Relaxed structures: Sc4IrCu2In

In Sc4IrCu2In, a fraction x of the Cu atoms was replaced by Au. Every composition used one cell of 16 atoms with 4 of these sites, and the atoms and the lattice relaxed.

Sc4IrCu2In (C2/m), relaxed in r2SCAN:
{"group": "C2/m", "cell": {"a": 8.117, "b": 4.687, "c": 8.141, "beta": 109.46}, "sites": [["Cu", "4i", 0.2432, 0, 0.7297], ["In", "2d", 0, 0.5, 0.5], ["Ir", "2a", 0, 0, 0], ["Sc", "4i", 0.1158, 0, 0.3476], ["Sc", "4i", 0.132, 0.5, 0.8961]]}

Sc4IrCu2In (C2/m), relaxed in PBEsol:
{"group": "C2/m", "cell": {"a": 8.047, "b": 4.644, "c": 8.074, "beta": 109.47}, "sites": [["Cu", "4i", 0.2429, 0, 0.7289], ["In", "2d", 0, 0.5, 0.5], ["Ir", "2a", 0, 0, 0], ["Sc", "4i", 0.1161, 0, 0.3481], ["Sc", "4i", 0.1317, 0.5, 0.8954]]}

Sc4IrCu2In (C2/m), relaxed in HSE06:
{"group": "C2/m", "cell": {"a": 8.144, "b": 4.71, "c": 8.174, "beta": 109.39}, "sites": [["Cu", "4i", 0.245, 0, 0.7341], ["In", "2d", 0, 0.5, 0.5], ["Ir", "2a", 0, 0, 0], ["Sc", "4i", 0.1153, 0, 0.3466], ["Sc", "4i", 0.1323, 0.5, 0.8968]]}

Sc8Ir2Cu3AuIn2 (Pm), relaxed in PBEsol:
{"group": "Pm", "cell": {"a": 8.09, "b": 4.67, "c": 8.108, "beta": 109.41}, "sites": [["Au", "1a", 0.236, 0, 0.722], ["Cu", "1a", 0.7545, 0, 0.2731], ["Cu", "1b", 0.2622, 0.5, 0.277], ["Cu", "1b", 0.7508, 0.5, 0.7361], ["In", "1a", 0.4957, 0, 0.4945], ["In", "1b", 0.0013, 0.5, 0.4988], ["Ir", "1a", 0.9964, 0, 0.9946], ["Ir", "1b", 0.5036, 0.5, 0.0047], ["Sc", "1a", 0.1112, 0, 0.3393], ["Sc", "1a", 0.3696, 0, 0.1069], ["Sc", "1a", 0.6345, 0, 0.8972], ["Sc", "1a", 0.8745, 0, 0.6468], ["Sc", "1b", 0.1312, 0.5, 0.8992], ["Sc", "1b", 0.3922, 0.5, 0.6541], ["Sc", "1b", 0.6183, 0.5, 0.3504], ["Sc", "1b", 0.868, 0.5, 0.1054]]}

Sc8Ir2Cu3AuIn2 (Pm), relaxed in HSE06:
{"group": "Pm", "cell": {"a": 8.19, "b": 4.73, "c": 8.202, "beta": 109.47}, "sites": [["Au", "1a", 0.2403, 0, 0.7285], ["Cu", "1a", 0.7574, 0, 0.2746], ["Cu", "1b", 0.2551, 0.5, 0.2661], ["Cu", "1b", 0.7494, 0.5, 0.7391], ["In", "1a", 0.5003, 0, 0.4964], ["In", "1b", 0.9973, 0.5, 0.4966], ["Ir", "1a", 0.9986, 0, 0.9982], ["Ir", "1b", 0.5018, 0.5, 0.0013], ["Sc", "1a", 0.1137, 0, 0.3422], ["Sc", "1a", 0.3685, 0, 0.1064], ["Sc", "1a", 0.6359, 0, 0.8989], ["Sc", "1a", 0.8788, 0, 0.6516], ["Sc", "1b", 0.1301, 0.5, 0.8986], ["Sc", "1b", 0.3894, 0.5, 0.6521], ["Sc", "1b", 0.6153, 0.5, 0.3457], ["Sc", "1b", 0.8683, 0.5, 0.1036]]}

Sc4IrCuAuIn (P2/m), relaxed in PBEsol:
{"group": "P2/m", "cell": {"a": 8.14, "b": 4.694, "c": 8.151, "beta": 109.55}, "sites": [["Au", "2m", 0.2384, 0, 0.7197], ["Cu", "2n", 0.2553, 0.5, 0.2701], ["In", "1f", 0, 0.5, 0.5], ["In", "1g", 0.5, 0, 0.5], ["Ir", "1a", 0, 0, 0], ["Ir", "1e", 0.5, 0.5, 0], ["Sc", "2m", 0.1201, 0, 0.3434], ["Sc", "2m", 0.367, 0, 0.1049], ["Sc", "2n", 0.1314, 0.5, 0.8982], ["Sc", "2n", 0.3897, 0.5, 0.6519]]}

Sc4IrCuAuIn (P2/m), relaxed in HSE06:
{"group": "P2/m", "cell": {"a": 8.236, "b": 4.749, "c": 8.24, "beta": 109.59}, "sites": [["Au", "2m", 0.2384, 0, 0.7205], ["Cu", "2n", 0.2517, 0.5, 0.2607], ["In", "1f", 0, 0.5, 0.5], ["In", "1g", 0.5, 0, 0.5], ["Ir", "1a", 0, 0, 0], ["Ir", "1e", 0.5, 0.5, 0], ["Sc", "2m", 0.1193, 0, 0.3428], ["Sc", "2m", 0.3655, 0, 0.1034], ["Sc", "2n", 0.1305, 0.5, 0.898], ["Sc", "2n", 0.3895, 0.5, 0.6535]]}

Sc8Ir2CuAu3In2 (Pm), relaxed in PBEsol:
{"group": "Pm", "cell": {"a": 8.173, "b": 4.721, "c": 8.179, "beta": 109.32}, "sites": [["Au", "1a", 0.2814, 0, 0.7654], ["Au", "1b", 0.2744, 0.5, 0.2544], ["Au", "1b", 0.7127, 0.5, 0.732], ["Cu", "1a", 0.729, 0, 0.2487], ["In", "1a", 0.5043, 0, 0.5043], ["In", "1b", 0.5008, 0.5, 0.9965], ["Ir", "1a", 0.0072, 0, 0.0054], ["Ir", "1b", 0.9922, 0.5, 0.4946], ["Sc", "1a", 0.0998, 0, 0.3663], ["Sc", "1a", 0.3554, 0, 0.1204], ["Sc", "1a", 0.6633, 0, 0.8945], ["Sc", "1a", 0.8956, 0, 0.63], ["Sc", "1b", 0.1005, 0.5, 0.8673], ["Sc", "1b", 0.3381, 0.5, 0.6109], ["Sc", "1b", 0.6518, 0.5, 0.3764], ["Sc", "1b", 0.8936, 0.5, 0.1329]]}

Sc8Ir2CuAu3In2 (Pm), relaxed in HSE06:
{"group": "Pm", "cell": {"a": 8.254, "b": 4.777, "c": 8.268, "beta": 109.43}, "sites": [["Au", "1a", 0.2726, 0, 0.7595], ["Au", "1b", 0.2778, 0.5, 0.2586], ["Au", "1b", 0.7164, 0.5, 0.7357], ["Cu", "1a", 0.727, 0, 0.2454], ["In", "1a", 0.5037, 0, 0.4998], ["In", "1b", 0.5036, 0.5, 0.0019], ["Ir", "1a", 0.0028, 0, 0.0026], ["Ir", "1b", 0.9968, 0.5, 0.4972], ["Sc", "1a", 0.0995, 0, 0.3658], ["Sc", "1a", 0.3496, 0, 0.1168], ["Sc", "1a", 0.6595, 0, 0.8915], ["Sc", "1a", 0.8955, 0, 0.6292], ["Sc", "1b", 0.1007, 0.5, 0.8677], ["Sc", "1b", 0.3422, 0.5, 0.6139], ["Sc", "1b", 0.6566, 0.5, 0.3803], ["Sc", "1b", 0.8958, 0.5, 0.1341]]}

Sc4IrAu2In (C2/m), relaxed in r2SCAN:
{"group": "C2/m", "cell": {"a": 8.297, "b": 4.79, "c": 8.282, "beta": 109.48}, "sites": [["Au", "4i", 0.2381, 0, 0.7159], ["In", "2d", 0, 0.5, 0.5], ["Ir", "2a", 0, 0, 0], ["Sc", "4i", 0.1141, 0, 0.3417], ["Sc", "4i", 0.1329, 0.5, 0.8987]]}

Sc4IrAu2In (C2/m), relaxed in PBEsol:
{"group": "C2/m", "cell": {"a": 8.225, "b": 4.746, "c": 8.215, "beta": 109.48}, "sites": [["Au", "4i", 0.2387, 0, 0.7179], ["In", "2d", 0, 0.5, 0.5], ["Ir", "2a", 0, 0, 0], ["Sc", "4i", 0.1145, 0, 0.343], ["Sc", "4i", 0.1326, 0.5, 0.8978]]}

Sc4IrAu2In (C2/m), relaxed in HSE06:
{"group": "C2/m", "cell": {"a": 8.308, "b": 4.799, "c": 8.283, "beta": 109.42}, "sites": [["Au", "4i", 0.2387, 0, 0.7185], ["In", "2d", 0, 0.5, 0.5], ["Ir", "2a", 0, 0, 0], ["Sc", "4i", 0.1144, 0, 0.3422], ["Sc", "4i", 0.1327, 0.5, 0.8984]]}
